Relaxed structures from a DFT study of F on O's site in ZnO (P63mc)

They can include metastable forms, forms that only their symmetry keeps from distorting, and reference structures, such as a clean host or a free molecule. Many lattices were held, and may come from another functional.

A supercell with the defect (1 F, 35 O and 36 Zn atoms, charge +1), relaxed in r2SCAN:
72
Lattice="9.7223 0 0 4.8612 8.4198 0 0 0 10.4402" pbc="T T T"
O 3.235 1.881 1.969
O 6.482 1.88 1.969
F 9.72 1.869 1.993
O 4.859 4.676 1.972
O 8.091 4.667 1.969
O 11.348 4.667 1.969
O 6.468 7.479 1.969
O 9.72 7.482 1.981
O 12.972 7.479 1.969
Zn 4.858 0.936 2.603
Zn 3.25 3.747 2.619
Zn 6.466 3.746 2.618
Zn 4.858 6.532 2.619
Zn 8.096 6.545 2.603
Zn 11.342 6.545 2.602
Zn 1.772 0.843 2.676
Zn 7.944 0.843 2.676
Zn 9.719 3.918 2.676
O 1.617 0.941 4.6
O 4.864 0.94 4.578
O 8.11 0.941 4.6
O 3.241 3.743 4.59
O 6.486 3.743 4.59
O 9.725 3.737 4.601
O 8.103 6.55 4.578
O 11.347 6.55 4.578
O 4.864 6.553 4.59
Zn 3.256 1.882 5.236
Zn 6.473 1.882 5.236
Zn 4.865 4.68 5.22
Zn 8.093 4.687 5.236
Zn 11.359 4.687 5.236
Zn 6.484 7.472 5.236
Zn 9.726 7.487 5.213
Zn 12.967 7.472 5.236
Zn 9.726 1.873 5.25
O 3.24 1.869 7.206
O 6.476 1.869 7.206
O 9.72 1.869 7.23
O 4.858 4.676 7.194
O 8.098 4.677 7.206
O 11.341 4.678 7.206
O 6.48 7.48 7.206
O 9.72 7.482 7.19
O 12.959 7.48 7.206
Zn 1.632 0.924 7.822
Zn 4.857 0.926 7.829
Zn 8.083 0.924 7.822
Zn 3.242 3.743 7.826
Zn 6.473 3.743 7.826
Zn 9.719 3.757 7.822
Zn 4.858 6.54 7.826
Zn 8.104 6.549 7.829
Zn 11.333 6.549 7.829
O 1.63 0.933 9.826
O 4.864 0.934 9.81
O 8.097 0.933 9.826
O 3.245 3.744 9.806
O 6.483 3.745 9.806
O 9.725 3.751 9.826
O 4.864 6.549 9.806
O 8.108 6.552 9.81
O 11.343 6.552 9.81
Zn 9.725 1.873 10.244
Zn 3.256 1.882 10.423
Zn 6.472 1.882 10.423
Zn 4.865 4.68 10.431
Zn 8.092 4.686 10.423
Zn 11.36 4.686 10.423
Zn 6.484 7.472 10.423
Zn 9.726 7.486 10.436
Zn 12.968 7.472 10.423

A supercell with the defect (1 F, 95 O and 96 Zn atoms, charge +1), relaxed in r2SCAN:
192
Lattice="12.9631 0 0 6.4815 11.2264 0 0 0 15.6603" pbc="T T T"
O 3.242 1.882 1.971
O 6.481 1.879 1.967
O 9.72 1.883 1.971
F 12.963 1.871 1.991
O 4.861 4.678 1.972
O 8.1 4.678 1.972
O 11.331 4.673 1.971
O 14.594 4.673 1.971
O 6.481 7.482 1.972
O 9.714 7.48 1.968
O 12.963 7.478 1.977
O 16.211 7.48 1.968
O 8.093 10.283 1.971
O 11.337 10.293 1.977
O 14.588 10.294 1.977
O 17.833 10.283 1.971
Zn 4.881 0.936 2.605
Zn 8.081 0.937 2.605
Zn 6.48 3.748 2.607
Zn 3.256 3.751 2.621
Zn 9.705 3.752 2.62
Zn 4.865 6.545 2.607
Zn 8.096 6.545 2.607
Zn 11.33 6.566 2.605
Zn 14.594 6.565 2.605
Zn 6.481 9.335 2.62
Zn 9.731 9.336 2.606
Zn 16.194 9.336 2.605
Zn 12.963 9.355 2.603
Zn 1.782 0.841 2.67
Zn 11.18 0.842 2.671
Zn 12.962 3.929 2.671
O 1.616 0.939 4.594
O 4.856 0.938 4.582
O 8.108 0.938 4.582
O 11.349 0.939 4.594
O 3.238 3.741 4.593
O 6.482 3.741 4.585
O 9.726 3.741 4.593
O 12.964 3.737 4.594
O 4.861 6.55 4.585
O 11.344 6.543 4.582
O 14.583 6.543 4.582
O 8.103 6.55 4.585
O 6.482 9.36 4.593
O 9.718 9.36 4.583
O 12.964 9.356 4.581
O 16.21 9.36 4.582
Zn 3.252 1.879 5.243
Zn 6.482 1.871 5.219
Zn 9.713 1.879 5.243
Zn 12.964 1.872 5.243
Zn 4.865 4.68 5.222
Zn 8.099 4.68 5.221
Zn 11.332 4.684 5.244
Zn 14.596 4.684 5.244
Zn 6.482 7.481 5.222
Zn 9.723 7.485 5.219
Zn 12.964 7.486 5.217
Zn 16.204 7.485 5.219
Zn 8.102 10.279 5.243
Zn 11.345 10.291 5.217
Zn 14.584 10.291 5.217
Zn 17.826 10.279 5.244
O 3.236 1.869 7.211
O 6.481 1.869 7.196
O 9.726 1.869 7.211
O 12.963 1.871 7.209
O 4.859 4.676 7.198
O 8.103 4.676 7.198
O 11.345 4.675 7.211
O 14.58 4.675 7.211
O 6.481 7.486 7.198
O 9.723 7.485 7.196
O 12.962 7.483 7.194
O 16.202 7.485 7.196
O 8.101 10.294 7.211
O 11.341 10.291 7.194
O 14.584 10.291 7.194
O 17.825 10.294 7.211
Zn 4.863 0.932 7.833
Zn 8.099 0.932 7.833
Zn 3.243 3.743 7.84
Zn 6.481 3.741 7.827
Zn 9.719 3.743 7.84
Zn 4.859 6.549 7.827
Zn 8.102 6.548 7.827
Zn 11.343 6.552 7.833
Zn 14.582 6.552 7.833
Zn 6.481 9.351 7.84
Zn 9.725 9.354 7.833
Zn 12.962 9.355 7.825
Zn 16.2 9.354 7.833
Zn 1.618 0.936 7.852
Zn 11.344 0.936 7.852
Zn 12.962 3.74 7.852
O 1.617 0.938 9.831
O 4.861 0.935 9.811
O 8.103 0.935 9.811
O 11.348 0.938 9.831
O 3.241 3.742 9.817
O 6.482 3.741 9.806
O 9.723 3.742 9.817
O 12.964 3.738 9.831
O 4.861 6.549 9.806
O 8.103 6.549 9.806
O 11.344 6.549 9.811
O 14.583 6.549 9.811
O 6.482 9.355 9.817
O 9.723 9.356 9.811
O 12.964 9.356 9.805
O 16.204 9.356 9.811
Zn 3.246 1.872 10.441
Zn 6.482 1.872 10.435
Zn 9.719 1.872 10.441
Zn 4.865 4.68 10.434
Zn 8.1 4.68 10.434
Zn 11.341 4.682 10.441
Zn 14.587 4.682 10.441
Zn 6.482 7.481 10.435
Zn 9.722 7.484 10.436
Zn 12.964 7.487 10.437
Zn 16.206 7.484 10.436
Zn 8.104 10.287 10.441
Zn 11.346 10.29 10.436
Zn 14.582 10.29 10.436
Zn 17.824 10.287 10.441
Zn 12.964 1.872 10.469
O 3.243 1.871 12.427
O 6.481 1.872 12.418
O 9.718 1.871 12.427
O 4.862 4.678 12.416
O 8.099 4.678 12.416
O 11.339 4.68 12.427
O 14.585 4.68 12.427
O 6.481 7.481 12.416
O 9.72 7.483 12.418
O 12.962 7.485 12.419
O 16.204 7.483 12.418
O 8.103 10.287 12.427
O 11.343 10.289 12.419
O 14.582 10.29 12.419
O 17.823 10.287 12.427
O 12.962 1.87 12.466
Zn 1.638 0.924 13.038
Zn 4.867 0.932 13.042
Zn 8.095 0.932 13.042
Zn 11.323 0.924 13.038
Zn 3.246 3.745 13.04
Zn 6.48 3.743 13.04
Zn 9.714 3.746 13.04
Zn 12.962 3.763 13.038
Zn 4.861 6.547 13.04
Zn 8.1 6.547 13.04
Zn 11.341 6.555 13.042
Zn 14.583 6.555 13.042
Zn 6.481 9.347 13.04
Zn 9.728 9.35 13.042
Zn 12.962 9.355 13.045
Zn 16.197 9.351 13.042
O 4.864 0.933 15.027
O 8.101 0.933 15.027
O 3.244 3.744 15.026
O 6.482 3.743 15.023
O 9.72 3.744 15.026
O 4.862 6.549 15.023
O 8.102 6.549 15.024
O 11.345 6.552 15.027
O 14.583 6.552 15.027
O 6.482 9.353 15.026
O 9.727 9.355 15.027
O 12.964 9.356 15.029
O 16.201 9.355 15.027
O 1.629 0.93 15.051
O 11.334 0.931 15.05
O 12.963 3.752 15.051
Zn 12.963 1.871 15.459
Zn 3.26 1.88 15.644
Zn 6.482 1.875 15.643
Zn 9.704 1.88 15.644
Zn 4.867 4.681 15.65
Zn 8.097 4.681 15.65
Zn 11.326 4.69 15.644
Zn 14.601 4.69 15.644
Zn 6.482 7.478 15.65
Zn 9.72 7.483 15.644
Zn 16.208 7.483 15.644
Zn 8.105 10.271 15.645
Zn 17.823 10.271 15.645
Zn 12.964 7.488 15.653
Zn 11.346 10.29 15.652
Zn 14.582 10.29 15.653

A supercell with the defect (1 F, 35 O and 36 Zn atoms, charge +1), relaxed in HSE06 with r2SCAN's correction to the forces for the k-mesh:
72
Lattice="9.7644 0 0 4.8822 8.4562 0 0 0 10.4873" pbc="T T T"
O 3.249 1.887 1.982
O 6.511 1.886 1.981
F 9.762 1.877 2.002
O 4.881 4.697 1.985
O 8.13 4.688 1.981
O 11.395 4.688 1.982
O 6.498 7.514 1.981
O 9.762 7.515 1.991
O 13.026 7.513 1.981
Zn 4.879 0.939 2.615
Zn 3.264 3.763 2.63
Zn 6.496 3.763 2.63
Zn 4.88 6.562 2.63
Zn 8.133 6.574 2.615
Zn 11.39 6.573 2.615
Zn 1.779 0.848 2.689
Zn 7.977 0.846 2.689
Zn 9.762 3.934 2.689
O 1.625 0.943 4.621
O 4.884 0.942 4.6
O 8.143 0.943 4.622
O 3.255 3.759 4.611
O 6.513 3.759 4.611
O 9.766 3.754 4.621
O 4.884 6.58 4.611
O 8.138 6.577 4.6
O 11.395 6.577 4.6
Zn 4.885 4.7 5.245
Zn 9.767 7.518 5.239
Zn 3.27 1.889 5.258
Zn 6.498 1.89 5.258
Zn 9.766 1.88 5.271
Zn 8.126 4.707 5.258
Zn 11.408 4.706 5.258
Zn 6.511 7.502 5.258
Zn 13.022 7.502 5.259
O 3.257 1.879 7.238
O 6.504 1.879 7.238
O 4.881 4.697 7.23
O 8.133 4.699 7.238
O 11.393 4.699 7.238
O 6.509 7.512 7.238
O 9.763 7.515 7.226
O 13.016 7.512 7.238
O 9.763 1.878 7.262
Zn 1.643 0.928 7.849
Zn 8.117 0.928 7.849
Zn 9.762 3.777 7.849
Zn 4.88 0.931 7.866
Zn 3.258 3.759 7.863
Zn 6.502 3.759 7.863
Zn 4.88 6.569 7.863
Zn 8.14 6.578 7.865
Zn 11.384 6.578 7.866
O 1.636 0.937 9.864
O 4.884 0.939 9.858
O 8.133 0.938 9.864
O 3.257 3.76 9.854
O 6.511 3.76 9.854
O 9.767 3.767 9.863
O 4.884 6.578 9.854
O 8.141 6.58 9.857
O 11.391 6.58 9.858
Zn 9.767 1.882 10.264
Zn 3.268 1.889 10.471
Zn 6.502 1.889 10.471
Zn 4.885 4.7 10.479
Zn 8.128 4.705 10.471
Zn 11.407 4.706 10.471
Zn 6.511 7.506 10.471
Zn 9.767 7.519 10.483
Zn 13.023 7.506 10.47

A supercell with the defect (1 F, 35 O and 36 Zn atoms, charge +1), relaxed in PBEsol with r2SCAN's correction to the forces for the k-mesh:
72
Lattice="9.708 0 0 4.854 8.4074 0 0 0 10.449" pbc="T T T"
O 3.23 1.878 1.969
O 6.47 1.878 1.969
F 9.705 1.865 1.988
O 4.851 4.668 1.973
O 8.078 4.66 1.969
O 11.332 4.659 1.969
O 6.458 7.466 1.969
O 9.705 7.471 1.981
O 12.952 7.466 1.969
Zn 4.849 0.933 2.608
Zn 3.245 3.741 2.624
Zn 6.456 3.74 2.624
Zn 4.85 6.522 2.624
Zn 8.084 6.534 2.609
Zn 11.324 6.534 2.608
Zn 1.769 0.84 2.68
Zn 7.927 0.839 2.681
Zn 9.703 3.911 2.68
O 1.615 0.939 4.603
O 4.856 0.938 4.582
O 8.097 0.939 4.604
O 3.237 3.738 4.593
O 6.477 3.738 4.593
O 9.711 3.732 4.604
O 4.857 6.544 4.593
O 8.091 6.54 4.582
O 11.33 6.54 4.582
Zn 3.251 1.878 5.241
Zn 6.463 1.879 5.242
Zn 4.858 4.674 5.228
Zn 8.081 4.681 5.242
Zn 11.342 4.68 5.241
Zn 6.476 7.462 5.242
Zn 9.712 7.476 5.221
Zn 12.948 7.461 5.242
Zn 9.711 1.871 5.254
O 3.236 1.867 7.21
O 6.466 1.866 7.211
O 9.705 1.866 7.232
O 4.851 4.669 7.2
O 8.085 4.67 7.21
O 11.325 4.671 7.21
O 6.47 7.468 7.21
O 9.705 7.471 7.196
O 12.94 7.468 7.21
Zn 1.63 0.922 7.827
Zn 4.85 0.924 7.838
Zn 8.071 0.922 7.827
Zn 3.237 3.736 7.835
Zn 6.463 3.736 7.836
Zn 9.704 3.751 7.828
Zn 4.85 6.53 7.836
Zn 8.092 6.539 7.838
Zn 11.317 6.539 7.838
O 1.631 0.931 9.829
O 4.857 0.933 9.817
O 8.085 0.932 9.829
O 3.241 3.74 9.813
O 6.474 3.74 9.813
O 9.712 3.75 9.829
O 4.858 6.54 9.813
O 8.097 6.543 9.817
O 11.326 6.544 9.817
Zn 9.713 1.872 10.241
Zn 3.252 1.88 10.434
Zn 6.464 1.88 10.433
Zn 4.858 4.674 10.443
Zn 8.081 4.68 10.434
Zn 11.344 4.681 10.434
Zn 6.476 7.462 10.433
Zn 9.712 7.477 10.448
Zn 12.95 7.462 10.433
